Relaxed structures: SnSi9C2

In SnSi9C2, every Sn atom was replaced by Ge or Pb. Each began in the structure of SnSi9C2, and the atoms and the lattice relaxed within its symmetry.

SnSi9C2 (P3m1), unstable to distortion according to a learned potential, relaxed in rev-vdW-DF2 (VASP):
{"group": "P3m1", "cell": {"a": 3.8, "c": 18.261}, "sites": [["C", "1a", 0, 0, 0.117], ["C", "1c", "2/3", "1/3", 0.0935], ["Si", "1a", 0, 0, 0.2194], ["Si", "1a", 0, 0, 0.7733], ["Si", "1b", "1/3", "2/3", 0.2639], ["Si", "1b", "1/3", "2/3", 0.393], ["Si", "1b", "1/3", "2/3", 0.8175], ["Si", "1b", "1/3", "2/3", 0.9467], ["Si", "1c", "2/3", "1/3", 0.4377], ["Si", "1c", "2/3", "1/3", 0.5656], ["Si", "1c", "2/3", "1/3", 0.991], ["Sn", "1a", 0, 0, 0.6315]]}

GeSi9C2 (P3m1), unstable to distortion according to a learned potential, relaxed in r2SCAN+rVV10 (VASP):
{"group": "P3m1", "cell": {"a": 3.734, "c": 17.844}, "sites": [["C", "1a", 0, 0, 0.1174], ["C", "1c", "2/3", "1/3", 0.0914], ["Ge", "1a", 0, 0, 0.6281], ["Si", "1a", 0, 0, 0.2218], ["Si", "1a", 0, 0, 0.7617], ["Si", "1b", "1/3", "2/3", 0.2691], ["Si", "1b", "1/3", "2/3", 0.4003], ["Si", "1b", "1/3", "2/3", 0.8084], ["Si", "1b", "1/3", "2/3", 0.9396], ["Si", "1c", "2/3", "1/3", 0.4473], ["Si", "1c", "2/3", "1/3", 0.5782], ["Si", "1c", "2/3", "1/3", 0.9869]]}

GeSi9C2 (P3m1), unstable to distortion according to a learned potential, relaxed in rev-vdW-DF2 (VASP):
{"group": "P3m1", "cell": {"a": 3.751, "c": 17.927}, "sites": [["C", "1a", 0, 0, 0.117], ["C", "1c", "2/3", "1/3", 0.0917], ["Ge", "1a", 0, 0, 0.6283], ["Si", "1a", 0, 0, 0.2213], ["Si", "1a", 0, 0, 0.7621], ["Si", "1b", "1/3", "2/3", 0.2686], ["Si", "1b", "1/3", "2/3", 0.3998], ["Si", "1b", "1/3", "2/3", 0.8089], ["Si", "1b", "1/3", "2/3", 0.9401], ["Si", "1c", "2/3", "1/3", 0.4469], ["Si", "1c", "2/3", "1/3", 0.5778], ["Si", "1c", "2/3", "1/3", 0.9874]]}

PbSi9C2 (P3m1), unstable to distortion according to a learned potential, relaxed in rev-vdW-DF2 (VASP):
{"group": "P3m1", "cell": {"a": 3.808, "c": 18.425}, "sites": [["C", "1a", 0, 0, 0.1164], ["C", "1c", "2/3", "1/3", 0.0945], ["Pb", "1a", 0, 0, 0.6337], ["Si", "1a", 0, 0, 0.218], ["Si", "1a", 0, 0, 0.7785], ["Si", "1b", "1/3", "2/3", 0.2614], ["Si", "1b", "1/3", "2/3", 0.3894], ["Si", "1b", "1/3", "2/3", 0.8215], ["Si", "1b", "1/3", "2/3", 0.9497], ["Si", "1c", "2/3", "1/3", 0.4336], ["Si", "1c", "2/3", "1/3", 0.5602], ["Si", "1c", "2/3", "1/3", 0.993]]}

GeSi9C2 (P3m1), held on the lattice of SnSi9C2, relaxed in r2SCAN+rVV10 (VASP):
{"group": "P3m1", "cell": {"a": 3.784, "c": 18.178}, "sites": [["C", "1a", 0, 0, 0.1181], ["C", "1c", "2/3", "1/3", 0.0906], ["Ge", "1a", 0, 0, 0.628], ["Si", "1a", 0, 0, 0.2218], ["Si", "1a", 0, 0, 0.7618], ["Si", "1b", "1/3", "2/3", 0.269], ["Si", "1b", "1/3", "2/3", 0.4002], ["Si", "1b", "1/3", "2/3", 0.8085], ["Si", "1b", "1/3", "2/3", 0.9398], ["Si", "1c", "2/3", "1/3", 0.4472], ["Si", "1c", "2/3", "1/3", 0.5781], ["Si", "1c", "2/3", "1/3", 0.9869]]}

GeSi9C2 (P3m1), held on the lattice of SnSi9C2, relaxed in rev-vdW-DF2 (VASP):
{"group": "P3m1", "cell": {"a": 3.799, "c": 18.267}, "sites": [["C", "1a", 0, 0, 0.1178], ["C", "1c", "2/3", "1/3", 0.091], ["Ge", "1a", 0, 0, 0.6281], ["Si", "1a", 0, 0, 0.2213], ["Si", "1a", 0, 0, 0.7623], ["Si", "1b", "1/3", "2/3", 0.2685], ["Si", "1b", "1/3", "2/3", 0.3997], ["Si", "1b", "1/3", "2/3", 0.809], ["Si", "1b", "1/3", "2/3", 0.9403], ["Si", "1c", "2/3", "1/3", 0.4467], ["Si", "1c", "2/3", "1/3", 0.5777], ["Si", "1c", "2/3", "1/3", 0.9875]]}
